Relaxed structures from a DFT study of interstitial Fe in BN (F-43m)

They can include metastable forms and reference structures, such as a clean host or a free molecule. Learned potentials proposed many of the starting structures, and made any amorphous part.

A periodic cell (B64FeN64, charge +2), relaxed in r2SCAN with forces of up to 0.18 eV/Å left:
129
Lattice="-7.2194 0 7.2194 0 7.2194 7.2194 -7.2194 7.2194 0" pbc="T T T"
B -3.587 3.598 0.028
B -5.419 5.438 0.025
B -0.013 1.792 1.785
B -1.808 3.602 1.803
B -3.61 5.414 1.814
B -5.422 7.216 1.801
N -2.712 2.704 2.699
N -4.515 4.51 2.701
N -6.321 6.313 2.698
N -8.127 8.116 2.694
B -3.587 0.035 3.58
B -5.418 1.813 3.605
B -1.82 1.795 3.595
B -7.215 3.608 3.606
B -3.615 3.607 3.604
B -0.052 3.574 3.57
B -8.993 5.439 3.584
B -5.418 5.41 3.604
B -1.814 5.409 3.61
B -7.229 7.206 3.595
B -3.615 7.211 3.61
B -5.452 8.973 3.568
N -4.516 2.704 4.505
N -6.321 4.509 4.506
N -2.712 4.506 4.506
N -8.124 6.316 4.506
N -4.519 6.313 4.505
N -9.929 8.119 4.505
N -6.341 8.098 4.5
N -8.148 9.902 4.5
B -5.695 10.554 5.347
B -5.445 0.029 5.421
B -3.618 1.806 5.409
B -8.994 3.577 5.429
B -5.418 3.606 5.409
B -1.823 3.602 5.41
B -7.217 5.408 5.41
B -3.615 5.41 5.407
B -0.035 5.406 5.438
B -9.009 7.236 5.406
B -5.422 7.203 5.409
B -1.81 7.213 5.415
B -7.273 8.971 5.403
B -3.616 8.991 5.437
B -10.698 5.481 5.645
N -6.32 2.704 6.312
N -8.12 4.506 6.317
N -4.516 4.508 6.309
N -6.322 6.31 6.312
N -2.712 6.313 6.308
N -11.738 8.121 6.314
N -8.132 8.113 6.316
N -4.521 8.106 6.321
N -9.936 9.922 6.312
N -8.141 11.722 6.324
N -9.868 6.375 6.356
N -6.374 9.868 6.37
B -5.425 1.801 7.213
B -7.221 3.599 7.215
B -3.617 3.608 7.207
B -5.417 5.409 7.207
B -1.809 5.418 7.21
B -10.837 7.25 7.247
B -7.22 7.211 7.216
B -3.607 7.216 7.209
B -0.008 7.217 7.214
B -9.035 9.026 7.216
B -5.412 9.001 7.236
B -1.805 9.014 7.217
B -7.244 10.832 7.238
B -8.99 5.407 7.252
N -8.127 2.701 8.112
N -9.912 4.511 8.133
N -6.322 4.508 8.114
N -11.731 6.331 8.132
N -8.119 6.316 8.125
N -4.513 6.323 8.107
N -13.543 8.115 8.112
N -9.93 8.126 8.125
N -6.322 8.121 8.116
N -2.71 8.119 8.112
N -11.737 9.921 8.114
N -8.127 9.924 8.118
N -4.515 9.925 8.113
N -9.922 11.731 8.107
N -6.318 11.73 8.112
N -8.124 13.534 8.111
B -5.438 3.589 8.99
B -7.24 5.402 9.004
B -3.577 5.446 8.972
B -9.03 7.216 9.031
B -1.799 7.225 9.007
B -5.411 7.251 8.986
B -10.844 9.004 9.004
B -7.221 9.026 9.026
B -3.607 9.03 9.014
B -8.999 10.835 8.992
B -5.415 10.829 9.022
B -7.215 12.637 9.014
N -11.717 11.748 9.848
N -8.13 4.506 9.916
N -9.929 6.316 9.927
N -6.36 6.35 9.88
N -11.739 8.113 9.916
N -8.126 8.121 9.926
N -4.514 8.131 9.907
N -13.547 9.917 9.91
N -9.898 9.89 9.887
N -6.32 9.926 9.92
N -8.118 11.731 9.912
N -9.925 13.539 9.915
B -5.417 5.622 10.655
B -10.661 10.803 10.674
B -7.246 7.237 10.836
B -9.01 9.001 10.837
N -8.124 6.31 11.729
N -9.934 8.12 11.73
N -6.331 8.129 11.725
N -8.119 9.916 11.728
N -9.852 11.711 11.715
N -11.771 13.623 11.684
N -11.813 9.822 11.757
N -13.652 11.637 11.773
Fe -11.765 11.719 11.775
B -7.221 9.023 12.635
N -8.126 8.117 13.528
N -9.933 9.922 13.527
N -13.537 13.527 13.524
N -11.629 11.827 13.647

A periodic cell (B64FeN64, charge +4), relaxed in r2SCAN with forces of up to 0.25 eV/Å left:
129
Lattice="-7.2194 0 7.2194 0 7.2194 7.2194 -7.2194 7.2194 0" pbc="T T T"
B -1.796 1.797 0.012
B -0.085 0.078 0.07
B -3.538 3.531 0.075
B -5.639 5.538 0.337
B -1.814 0.02 1.811
B -3.59 1.816 1.791
B -0.011 1.818 1.814
B -5.406 3.594 1.833
B -1.795 3.6 1.816
B -3.606 5.397 1.832
B -5.444 7.253 1.85
B -7.272 5.423 1.867
N -2.698 2.711 2.707
N -4.515 4.51 2.709
N -6.331 6.321 2.717
N -8.121 8.131 2.709
B -3.528 0.078 3.519
B -1.79 1.817 3.597
B -5.403 1.868 3.554
B -7.219 3.611 3.613
B -3.603 3.623 3.606
B -0.051 3.561 3.558
B -8.999 5.423 3.596
B -5.417 5.414 3.621
B -1.822 5.412 3.611
B -7.223 7.225 3.621
B -3.616 7.209 3.614
B -5.419 9 3.602
N -4.508 2.718 4.497
N -6.32 4.51 4.509
N -2.71 4.512 4.511
N -8.121 6.314 4.508
N -4.516 6.314 4.51
N -9.909 8.134 4.498
N -6.318 8.12 4.509
N -8.107 9.942 4.514
B -5.264 0.36 5.168
B -7.234 1.833 5.425
B -3.571 1.852 5.383
B -8.967 3.558 5.427
B -5.416 3.623 5.413
B -1.83 3.6 5.409
B -7.209 5.413 5.415
B -3.62 5.414 5.414
B -8.999 7.221 5.397
B -5.415 7.212 5.414
B -1.828 7.223 5.424
B -7.22 9.005 5.412
B -3.595 8.987 5.415
B -5.372 10.67 5.41
B -0.17 5.409 5.462
B -10.497 5.18 5.553
N -6.319 2.71 6.313
N -8.111 4.499 6.319
N -4.516 4.511 6.313
N -9.913 6.291 6.316
N -6.317 6.314 6.312
N -2.715 6.315 6.32
N -11.732 8.133 6.293
N -8.127 8.114 6.308
N -4.509 8.117 6.315
N -9.934 9.923 6.311
N -6.314 9.911 6.315
N -8.171 11.696 6.335
B -5.436 1.83 7.223
B -7.209 3.609 7.226
B -3.623 3.611 7.214
B -5.416 5.415 7.21
B -1.847 5.412 7.236
B -10.833 7.211 7.218
B -7.218 7.213 7.209
B -3.613 7.218 7.216
B -9.033 9.011 7.211
B -5.409 9.004 7.221
B -7.243 10.8 7.223
B -8.979 5.386 7.254
N -8.119 2.71 8.129
N -9.915 4.502 8.138
N -6.317 4.511 8.118
N -11.757 6.318 8.138
N -8.126 6.311 8.116
N -4.513 6.321 8.114
N -13.549 8.137 8.133
N -9.944 8.104 8.105
N -6.322 8.124 8.107
N -2.705 8.125 8.122
N -11.742 9.92 8.113
N -8.134 9.913 8.115
N -4.51 9.922 8.126
N -9.94 11.725 8.122
N -6.348 11.688 8.178
N -8.159 13.534 8.153
B -5.419 3.608 9.005
B -7.229 5.41 8.999
B -3.606 5.42 8.999
B -9.035 7.21 9.019
B -5.417 7.236 8.981
B -10.839 9.016 9.014
B -7.23 9.016 9.014
B -9.037 10.819 9.018
N -8.107 4.517 9.94
N -9.933 6.31 9.923
N -6.347 6.333 9.88
N -11.737 8.117 9.923
N -8.134 8.115 9.917
N -4.511 8.154 9.886
N -13.533 9.942 9.94
N -9.934 9.915 9.915
N -6.327 9.93 9.915
N -11.73 11.735 9.908
N -8.135 11.721 9.932
N -9.919 13.538 9.917
B -5.416 5.453 10.656
B -7.246 7.221 10.805
B -9.032 9.014 10.823
B -10.828 10.804 10.805
N -11.791 13.717 11.497
N -8.136 6.32 11.738
N -9.924 8.111 11.728
N -6.356 8.175 11.701
N -11.716 9.884 11.7
N -8.118 9.916 11.725
N -9.878 11.703 11.693
N -13.465 11.798 11.801
Fe -12.414 12.897 12.855
N -8.129 8.13 13.541
N -9.9 9.897 13.54
N -11.568 11.524 13.468
N -13.774 13.45 13.734

A periodic cell (B64FeN64, charge -1, net moment 1 μB), relaxed in r2SCAN with forces of up to 0.25 eV/Å left:
129
Lattice="-7.2194 0 7.2194 0 7.2194 7.2194 -7.2194 7.2194 0" pbc="T T T"
B -0.128 0.131 0.129
B -5.651 5.606 0.236
B -1.84 0.015 1.842
B -3.617 1.825 1.798
B -5.419 3.61 1.808
B -7.261 5.421 1.843
B -3.622 5.422 1.802
B -5.424 7.249 1.829
N -2.71 2.725 2.708
N -4.515 4.518 2.705
N -6.328 6.327 2.72
N -8.129 8.142 2.721
B -3.571 0.01 3.571
B -5.412 1.817 3.596
B -1.797 1.825 3.618
B -3.609 3.62 3.61
B -5.417 5.418 3.61
B -1.801 5.422 3.623
B -7.226 7.229 3.616
N -4.507 2.714 4.506
N -6.315 4.511 4.51
N -2.706 4.518 4.513
N -8.119 6.317 4.509
N -4.511 6.318 4.51
N -9.909 8.138 4.506
N -6.312 8.121 4.505
N -8.115 9.936 4.514
B -5.278 0.071 5.276
B -7.21 1.8 5.421
B -5.411 3.607 5.412
B -10.729 5.351 5.381
B -7.219 5.413 5.413
B -3.608 5.418 5.417
B -9.021 7.22 5.411
B -5.411 7.224 5.412
B -1.827 7.248 5.425
B -10.814 9.035 5.413
B -7.212 9.031 5.409
B -9.025 10.829 5.419
B -0.227 5.604 5.649
N -6.314 2.707 6.313
N -8.116 4.508 6.311
N -4.511 4.512 6.313
N -9.918 6.302 6.306
N -6.311 6.314 6.311
N -2.72 6.326 6.327
N -11.712 8.132 6.3
N -8.114 8.118 6.31
N -4.506 8.121 6.311
N -9.921 9.924 6.312
N -6.297 9.921 6.295
N -8.181 11.714 6.352
B -9.038 1.831 7.22
B -5.42 1.8 7.212
B -7.22 3.61 7.221
B -9.023 5.412 7.218
B -5.411 5.413 7.22
B -10.849 7.2 7.203
B -7.213 7.218 7.214
B -3.613 7.229 7.226
B -9.018 9.015 7.213
B -5.408 9.031 7.213
B -10.826 10.82 7.214
B -7.21 10.836 7.212
B -1.839 5.421 7.261
N -8.13 2.729 8.128
N -9.931 4.524 8.117
N -6.311 4.507 8.115
N -8.114 6.312 8.112
N -4.509 6.317 8.118
N -9.921 8.106 8.107
N -6.31 8.118 8.113
N -2.722 8.142 8.129
N -11.723 9.911 8.102
N -8.111 9.915 8.109
N -4.516 9.937 8.113
N -9.93 11.72 8.121
N -11.757 6.356 8.165
N -13.556 8.176 8.161
N -6.355 11.713 8.184
N -8.213 13.568 8.212
B -7.22 1.832 9.04
B -9.028 3.631 9.029
B -7.217 5.412 9.024
B -9.017 7.208 9.018
B -5.41 7.22 9.021
B -10.819 9.006 9.007
B -7.212 9.015 9.018
B -12.62 10.807 9.005
B -9.012 10.814 9.014
B -10.812 12.626 9.011
N -8.119 4.524 9.929
N -9.923 6.316 9.923
N -6.307 6.302 9.916
N -11.723 8.115 9.919
N -8.108 8.106 9.919
N -4.507 8.138 9.908
N -13.53 9.905 9.898
N -9.9 9.9 9.899
N -6.314 9.923 9.921
N -11.678 11.704 9.865
N -8.123 11.72 9.93
N -9.92 13.541 9.918
B -5.38 5.355 10.732
B -10.822 7.215 10.824
B -7.202 7.2 10.849
B -12.616 9.004 10.803
B -9.005 9.006 10.819
B -14.409 10.826 10.817
B -10.791 10.794 10.793
B -7.212 10.82 10.827
B -9.009 12.625 10.813
N -13.375 11.544 11.537
N -11.611 13.549 11.606
N -9.919 8.116 11.722
N -6.302 8.133 11.711
N -11.671 9.838 11.67
N -8.103 9.911 11.722
N -9.865 11.703 11.676
N -8.164 6.355 11.755
B -12.544 10.71 12.544
B -10.802 9.004 12.618
B -9.003 10.807 12.622
Fe -12.843 12.744 12.854
N -11.536 11.539 13.369
N -9.896 9.904 13.53
N -8.162 8.174 13.556
N -13.887 13.592 13.889
B -10.815 10.823 14.41

A periodic cell (B64FeN64, charge +3, net moment 3 μB), relaxed in r2SCAN with forces of up to 0.26 eV/Å left:
129
Lattice="-7.2194 0 7.2194 0 7.2194 7.2194 -7.2194 7.2194 0" pbc="T T T"
B -3.59 3.599 0.013
B -5.426 5.447 0.022
B -1.788 0.016 1.778
B -3.599 1.821 1.786
B -0.01 1.793 1.783
B -1.807 3.601 1.799
B -3.612 5.412 1.812
B -5.425 7.213 1.799
N -2.709 2.71 2.694
N -4.516 4.51 2.698
N -6.321 6.31 2.696
N -8.123 8.12 2.692
B -3.558 0.083 3.566
B -5.415 1.825 3.603
B -1.815 1.803 3.59
B -7.214 3.611 3.607
B -3.614 3.611 3.603
B -0.06 3.556 3.578
B -8.989 5.446 3.572
B -5.418 5.408 3.603
B -1.812 5.405 3.611
B -7.229 7.202 3.59
B -3.613 7.201 3.61
B -5.452 8.949 3.571
N -4.514 2.709 4.505
N -6.321 4.509 4.505
N -2.71 4.505 4.508
N -8.129 6.313 4.504
N -4.518 6.309 4.506
N -9.917 8.137 4.504
N -6.347 8.087 4.503
N -8.155 9.891 4.507
B -5.438 0.053 5.427
B -7.222 1.81 5.418
B -3.616 1.817 5.411
B -9.001 3.585 5.431
B -5.417 3.61 5.409
B -1.83 3.599 5.416
B -7.217 5.405 5.408
B -3.613 5.409 5.407
B -9.004 7.241 5.4
B -5.423 7.192 5.411
B -1.804 7.208 5.417
B -7.294 8.944 5.402
B -3.61 8.971 5.439
B -5.733 10.458 5.39
B -10.679 5.565 5.52
B -7.264 12.616 5.456
N -6.321 2.708 6.311
N -8.126 4.51 6.314
N -4.515 4.51 6.311
N -6.325 6.306 6.315
N -2.708 6.31 6.31
N -11.733 8.13 6.319
N -8.141 8.1 6.327
N -4.523 8.097 6.325
N -9.937 9.921 6.319
N -8.148 11.713 6.337
N -9.869 6.376 6.361
N -6.404 9.817 6.407
B -5.426 1.808 7.215
B -7.222 3.602 7.212
B -3.619 3.609 7.208
B -8.996 5.405 7.247
B -5.416 5.407 7.203
B -1.809 5.418 7.213
B -10.84 7.249 7.248
B -7.222 7.201 7.221
B -3.599 7.216 7.206
B -9.041 9.021 7.223
B -5.411 8.979 7.251
B -7.259 10.825 7.254
N -8.125 2.705 8.11
N -9.919 4.514 8.123
N -6.321 4.51 8.116
N -11.73 6.329 8.129
N -8.117 6.311 8.131
N -4.508 6.324 8.105
N -13.54 8.117 8.11
N -9.93 8.122 8.13
N -6.326 8.112 8.126
N -2.706 8.125 8.105
N -11.736 9.925 8.12
N -8.134 9.917 8.131
N -4.519 9.929 8.105
N -9.923 11.731 8.111
N -6.32 11.726 8.11
N -8.12 13.536 8.107
B -5.445 3.588 8.985
B -7.233 5.397 9.009
B -3.553 5.464 8.954
B -9.03 7.21 9.035
B -5.398 7.266 8.977
B -10.847 9.001 9.007
B -7.224 9.022 9.035
B -9.002 10.835 8.998
B -5.416 10.831 9.02
B -7.217 12.639 9.013
N -8.123 4.506 9.923
N -9.927 6.31 9.927
N -6.341 6.355 9.889
N -11.736 8.103 9.916
N -8.125 8.115 9.932
N -4.506 8.148 9.9
N -13.542 9.916 9.917
N -9.9 9.891 9.895
N -6.321 9.929 9.919
N -8.122 11.731 9.914
N -11.71 11.758 9.854
N -9.915 13.554 9.905
B -5.285 5.714 10.564
B -10.679 10.803 10.67
B -7.236 7.235 10.844
B -9.009 8.998 10.842
N -8.114 6.298 11.728
N -9.929 8.109 11.729
N -6.322 8.133 11.722
N -8.125 9.924 11.725
N -9.889 11.736 11.719
N -11.701 13.668 11.694
N -11.807 9.786 11.765
N -13.69 11.561 11.846
Fe -11.895 11.725 11.8
N -8.124 8.119 13.524
N -9.94 9.925 13.52
N -13.532 13.529 13.517
N -11.666 11.826 13.618
B -7.226 7.223 14.431
B -9.021 9.018 14.432

A periodic cell (B64FeN64, net moment 2 μB), relaxed in r2SCAN:
129
Lattice="-7.2194 0 7.2194 0 7.2194 7.2194 -7.2194 7.2194 0" pbc="T T T"
B -1.794 1.802 0.006
B -5.645 6.938 1.716
B -3.599 1.803 1.807
B -3.64 5.379 1.82
B -9.018 7.212 1.807
B -7.228 9.013 1.818
N -2.696 2.706 2.705
N -4.509 4.479 2.735
N -8.117 8.116 2.713
N -6.369 6.264 2.764
B -5.403 1.8 3.612
B -7.203 3.598 3.619
B -3.602 3.606 3.613
B -9.011 5.411 3.615
B -5.4 5.394 3.633
B -10.813 7.218 3.608
B -7.217 7.219 3.626
B -9.008 9.027 3.605
B -5.419 9.049 3.669
N -4.496 2.711 4.503
N -6.303 4.5 4.524
N -2.7 4.518 4.505
N -8.099 6.307 4.508
N -4.501 6.319 4.514
N -9.897 8.123 4.494
N -6.311 8.123 4.521
N -8.112 9.931 4.508
B -3.579 1.83 5.376
B -9.007 3.602 5.428
B -5.394 3.611 5.414
B -1.796 3.618 5.409
B -7.199 5.406 5.423
B -3.6 5.417 5.413
B -8.967 7.217 5.378
B -5.401 7.219 5.415
B -7.196 9.024 5.406
N -11.679 8.136 6.213
N -6.314 2.713 6.31
N -8.101 4.499 6.321
N -4.497 4.512 6.318
N -9.866 6.261 6.257
N -6.296 6.311 6.316
N -2.7 6.315 6.316
N -8.068 8.124 6.28
N -4.5 8.122 6.32
N -9.909 9.936 6.312
N -6.308 9.925 6.316
N -8.117 11.73 6.311
B -10.545 7.302 6.99
B -5.442 1.843 7.18
B -10.82 3.609 7.225
B -7.212 3.61 7.233
B -8.994 5.392 7.226
B -5.401 5.413 7.223
B -7.194 7.213 7.212
B -3.599 7.217 7.221
B -0.031 7.196 7.194
B -8.957 9.039 7.196
B -5.405 9.023 7.221
B -10.807 10.847 7.23
B -7.219 10.815 7.22
B -9.022 12.626 7.217
B -5.431 12.573 7.204
N -9.704 8.049 7.974
N -8.114 2.705 8.128
N -9.92 4.508 8.123
N -6.312 4.52 8.128
N -8.081 6.288 8.116
N -4.5 6.315 8.124
N -13.633 8.074 8.106
N -6.304 8.118 8.121
N -2.696 8.118 8.123
N -8.102 9.93 8.119
N -4.503 9.922 8.124
N -9.911 11.735 8.127
N -6.345 11.685 8.118
N -8.131 13.514 8.118
N -11.871 6.101 8.192
N -11.735 10.031 8.165
Fe -11.59 7.983 8.261
B -9.018 3.612 9.027
B -5.431 3.649 9.047
B -7.206 5.411 9.024
B -8.981 7.205 8.988
B -5.405 7.217 9.027
B -7.21 9.02 9.025
B -8.999 10.836 9.026
B -5.415 10.812 9.031
B -10.819 12.636 9.031
B -7.249 12.584 9.027
B -10.902 9.258 9.301
N -8.118 4.517 9.924
N -9.937 6.336 9.906
N -6.307 6.318 9.928
N -8.109 8.12 9.924
N -4.5 8.118 9.928
N -13.536 9.929 9.933
N -6.309 9.914 9.932
N -11.724 11.748 9.947
N -8.117 11.718 9.936
N -9.914 13.532 9.93
N -9.86 9.988 9.978
N -11.646 8.273 10.141
B -7.219 3.615 10.83
B -9.028 5.427 10.817
B -7.214 7.218 10.828
B -12.628 12.639 10.837
B -10.805 7.258 10.864
B -8.993 9.019 10.851
B -10.818 10.866 10.879
N -8.119 6.317 11.725
N -6.306 8.115 11.73
N -8.1 9.922 11.743
N -13.532 11.734 11.731
N -9.908 11.735 11.744
N -11.717 13.529 11.727
N -9.889 8.127 11.763
N -11.726 9.963 11.776
B -7.216 5.413 12.626
B -9.013 7.22 12.638
B -7.212 9.012 12.634
B -12.625 10.837 12.649
B -10.82 12.618 12.628
B -12.616 14.426 12.617
B -10.814 9.033 12.651
N -8.121 8.114 13.531
N -9.911 9.927 13.548
N -11.724 11.721 13.531
N -13.532 13.527 13.525

A periodic cell (B140FeN140, charge +2), relaxed in r2SCAN:
281
Lattice="0 -10.829 -7.2194 10.829 7.2194 0 7.2194 0 10.829" pbc="T T T"
N 0.901 -9.926 -6.318
N 2.706 -8.123 -6.318
N 9.926 -4.511 -6.317
B 3.608 -9.015 -5.404
B 1.796 -7.232 -5.424
B 5.415 -7.222 -5.412
B 7.225 -5.415 -5.413
B 9.026 -3.608 -5.414
B 10.824 -1.807 -5.416
N 4.548 -4.551 -4.552
N 2.706 -9.918 -4.504
N 0.897 -8.127 -4.515
N 4.511 -8.116 -4.506
N 2.701 -6.327 -4.522
N 6.322 -6.321 -4.509
N 8.123 -4.512 -4.512
N 6.327 -2.704 -4.52
N 9.925 -2.709 -4.513
B 3.785 -3.638 -3.765
B 1.8 -9.025 -3.606
B 3.606 -7.226 -3.606
B 7.224 -7.222 -3.605
B 1.767 -5.466 -3.647
B 5.44 -5.443 -3.598
B 9.028 -5.412 -3.607
B 7.232 -3.612 -3.609
B 10.828 -3.609 -3.607
B 9.023 -1.81 -3.612
B 10.812 -0.021 -3.618
N 2.703 -8.12 -2.704
N 6.315 -8.119 -2.703
N 4.507 -6.315 -2.702
N 8.126 -6.318 -2.706
N 2.627 -4.613 -2.674
N 6.328 -4.523 -2.704
N 9.927 -4.511 -2.705
Fe 2.675 -2.715 -2.66
N 4.593 -2.725 -2.716
N 8.12 -2.71 -2.706
N 11.729 -2.707 -2.705
N 6.327 -0.894 -2.708
N 9.917 -0.912 -2.708
N 8.117 0.898 -2.71
N 11.707 0.878 -2.712
B 1.522 -3.884 -1.857
B 3.607 -9.025 -1.801
B 5.416 -7.223 -1.797
B 3.607 -5.447 -1.773
B 7.233 -5.424 -1.798
B 10.832 -5.412 -1.804
B 5.454 -3.643 -1.781
B 9.028 -3.613 -1.802
B 12.633 -3.61 -1.804
B 7.229 -1.808 -1.802
B 10.825 -1.812 -1.803
B 5.455 0.04 -1.808
B 9.011 -0.015 -1.806
B 12.625 -0.017 -1.799
B 10.768 1.744 -1.81
B 7.226 1.814 -1.806
B 3.754 -1.731 -1.566
N 4.51 -8.12 -0.9
N 8.123 -8.118 -0.904
N 2.701 -6.332 -0.886
N 6.317 -6.317 -0.9
N 9.93 -6.316 -0.902
N 4.509 -4.513 -0.9
N 8.125 -4.515 -0.899
N 11.732 -4.511 -0.902
N 6.325 -2.711 -0.891
N 9.926 -2.71 -0.9
N 13.536 -2.708 -0.902
N 0.906 -0.907 -0.907
N 8.118 -0.908 -0.899
N 11.727 -0.908 -0.898
N 4.584 -0.831 -0.856
N 6.333 0.919 -0.9
N 9.906 0.882 -0.896
N 8.122 2.709 -0.899
N 9.91 4.509 -0.886
N 2.815 -2.607 -0.785
N 11.672 2.644 -0.834
B 5.409 -9.019 0.002
B 3.61 -7.231 0.011
B 7.221 -7.218 0.003
B 5.421 -5.424 0.01
B 9.029 -5.416 0.001
B 12.635 -5.413 -0.002
B 3.638 -3.62 0.04
B 7.232 -3.617 0.011
B 10.831 -3.612 0
B 14.437 -3.609 0
B 1.803 -1.775 0.035
B 5.462 -1.806 0.046
B 9.027 -1.811 0.003
B 12.634 -1.81 0.003
B 3.609 0.043 0.039
B 7.229 0.004 0.005
B 10.826 -0.013 0.008
B 5.42 1.817 0.003
B 9.015 1.803 0.008
B 12.636 1.77 0.036
B 7.218 3.614 0.002
B 10.796 3.614 0.035
B 9.013 5.418 0.009
N 6.314 -8.118 0.902
N 4.512 -6.318 0.905
N 8.124 -6.318 0.902
N 11.734 -6.316 0.902
N 2.708 -4.514 0.906
N 6.32 -4.515 0.905
N 9.929 -4.514 0.904
N 13.538 -4.512 0.901
N 4.535 -2.704 0.925
N 8.127 -2.71 0.909
N 11.732 -2.709 0.904
N 15.343 -2.708 0.901
N 2.711 -0.878 0.923
N 6.334 -0.897 0.92
N 9.926 -0.907 0.907
N 13.537 -0.907 0.907
N 4.517 0.92 0.916
N 8.122 0.904 0.908
N 11.73 0.89 0.916
N 6.318 2.712 0.906
N 9.916 2.708 0.915
N 8.118 4.514 0.908
N 11.732 4.515 0.903
B 7.21 -9.012 1.806
B 5.415 -7.22 1.806
B 9.024 -7.218 1.803
B 7.222 -5.42 1.804
B 10.831 -5.415 1.801
B 5.427 -3.614 1.819
B 9.028 -3.615 1.804
B 12.637 -3.61 1.801
B 16.24 -3.606 1.806
B 3.615 -1.796 1.821
B 7.232 -1.806 1.816
B 10.833 -1.808 1.803
B 14.443 -1.807 1.804
B 1.802 0.014 1.82
B 5.418 0.007 1.817
B 9.028 0.002 1.806
B 12.638 -0.007 1.811
B 7.219 1.809 1.808
B 10.829 1.806 1.812
B 14.443 1.801 1.812
B 9.019 3.614 1.813
B 12.635 3.613 1.811
B 10.827 5.421 1.812
N 6.318 -9.926 2.705
N 8.12 -8.121 2.706
N 6.317 -6.318 2.706
N 9.928 -6.319 2.705
N 4.514 -4.513 2.708
N 8.123 -4.515 2.706
N 11.734 -4.513 2.706
N 15.344 -4.512 2.704
N 6.324 -2.708 2.712
N 9.93 -2.708 2.709
N 13.542 -2.708 2.703
N 4.514 -0.896 2.712
N 8.128 -0.9 2.712
N 11.736 -0.903 2.707
N 15.343 -0.903 2.705
N 6.318 0.907 2.711
N 9.929 0.907 2.707
N 13.54 0.902 2.707
N 8.12 2.712 2.709
N 11.733 2.711 2.706
N 9.927 4.516 2.708
N 13.538 4.517 2.706
N 11.731 6.321 2.709
B 9.019 -9.018 3.613
B 7.216 -7.222 3.605
B 10.828 -7.223 3.603
B 5.413 -5.418 3.606
B 9.021 -5.424 3.599
B 12.637 -5.416 3.601
B 7.217 -3.616 3.602
B 10.834 -3.612 3.597
B 14.448 -3.608 3.6
B 18.042 -3.604 3.614
B 5.411 -1.804 3.607
B 9.029 -1.803 3.6
B 12.649 -1.8 3.595
B 16.245 -1.804 3.607
B 3.607 0.005 3.615
B 7.219 0.005 3.605
B 10.84 0.013 3.596
B 14.445 0.002 3.605
B 5.414 1.807 3.615
B 9.028 1.818 3.602
B 12.64 1.811 3.605
B 10.832 3.618 3.608
B 14.438 3.611 3.608
B 12.634 5.419 3.612
N 8.119 -6.321 4.507
N 11.732 -6.323 4.505
N 6.315 -4.515 4.506
N 9.927 -4.517 4.506
N 13.547 -4.512 4.502
N 4.509 -2.706 4.507
N 8.12 -2.708 4.507
N 11.746 -2.704 4.499
N 15.345 -2.707 4.508
N 6.31 -0.899 4.505
N 9.935 -0.887 4.499
N 13.543 -0.9 4.507
N 17.145 -0.904 4.508
N 4.511 0.906 4.515
N 8.122 0.918 4.501
N 11.738 0.909 4.506
N 15.342 0.902 4.508
N 9.931 2.715 4.507
N 13.538 2.711 4.508
N 11.733 4.516 4.511
N 13.537 6.32 4.512
B 7.206 -5.428 5.398
B 10.82 -5.444 5.385
B 5.402 -3.614 5.401
B 9.005 -3.629 5.38
B 12.674 -3.602 5.377
B 7.191 -1.811 5.383
B 10.874 -1.764 5.364
B 14.452 -1.8 5.404
B 5.407 0.004 5.414
B 9.035 0.048 5.371
B 12.652 0.017 5.399
B 16.242 -0.004 5.406
B 7.218 1.815 5.415
B 10.84 1.824 5.402
B 14.441 1.809 5.406
B 9.03 3.614 5.414
B 12.638 3.617 5.41
B 14.436 5.417 5.413
N 9.948 -2.685 6.241
N 8.114 -4.519 6.304
N 6.307 -2.711 6.304
N 8.078 -0.862 6.267
N 11.745 -0.891 6.311
N 15.342 -0.903 6.313
N 6.31 0.911 6.316
N 9.933 0.92 6.303
N 13.542 0.908 6.311
N 17.14 0.896 6.31
N 11.737 2.714 6.313
N 15.338 2.707 6.31
N 13.539 4.515 6.315
N 15.341 6.318 6.316
B 9.031 -1.583 7.036
B 7.168 -3.643 7.182
B 12.675 -1.773 7.199
B 7.19 0.03 7.226
B 10.865 0.047 7.194
B 14.448 0.006 7.211
B 9.024 1.821 7.216
B 12.646 1.821 7.211
B 16.226 1.792 7.209
B 10.834 3.615 7.216
B 14.438 3.613 7.214
B 16.236 5.416 7.215
N 6.319 -0.905 8.121
N 9.891 -0.807 8.075
N 8.11 0.917 8.119
N 11.745 0.915 8.119
N 9.929 2.709 8.12
N 13.542 2.713 8.119
N 17.121 2.684 8.116
N 15.342 4.513 8.12
N 8.008 -2.803 8.174
B 8.996 0.037 9.036
B 10.832 1.816 9.023
B 12.636 3.614 9.02
B 16.228 3.607 9.027
B 14.438 5.417 9.022
B 7.186 -1.808 9.053
N 9.928 0.908 9.929
N 11.734 2.709 9.925
N 13.538 4.513 9.925
